Relaxed structures: MnSn2

The amount of Mo in MnSn2 was varied, by putting it in place of one Mn atom in cells of 24 and 12 atoms. In each cell the atoms and the lattice relaxed.

Mo substituting for Mn in MnSn2 (I4/mcm), 12.5% Mo, spin-polarized, relaxed in PBE (GPAW):
{"group": "I422", "cell": {"a": 9.409, "c": 10.824}, "sites": [["Mn", "2a", 0, 0, 0], ["Mn", "4c", 0, 0.5, 0], ["Mn", "4d", 0, 0.5, 0.25], ["Mn", "4e", 0, 0, 0.2481], ["Mo", "2b", 0, 0, 0.5], ["Sn", "16k", 0.0859, 0.2513, 0.1251], ["Sn", "16k", 0.0882, 0.2532, 0.6248]]}

Mo substituting for Mn in MnSn2 (I4/mcm), 25% Mo, spin-polarized, relaxed in PBE (GPAW):
{"group": "P422", "cell": {"a": 6.687, "c": 5.432}, "sites": [["Mn", "1b", 0, 0, 0.5], ["Mn", "1c", 0.5, 0.5, 0], ["Mn", "1d", 0.5, 0.5, 0.5], ["Mo", "1a", 0, 0, 0], ["Sn", "8p", 0.1651, 0.341, 0.7514]]}
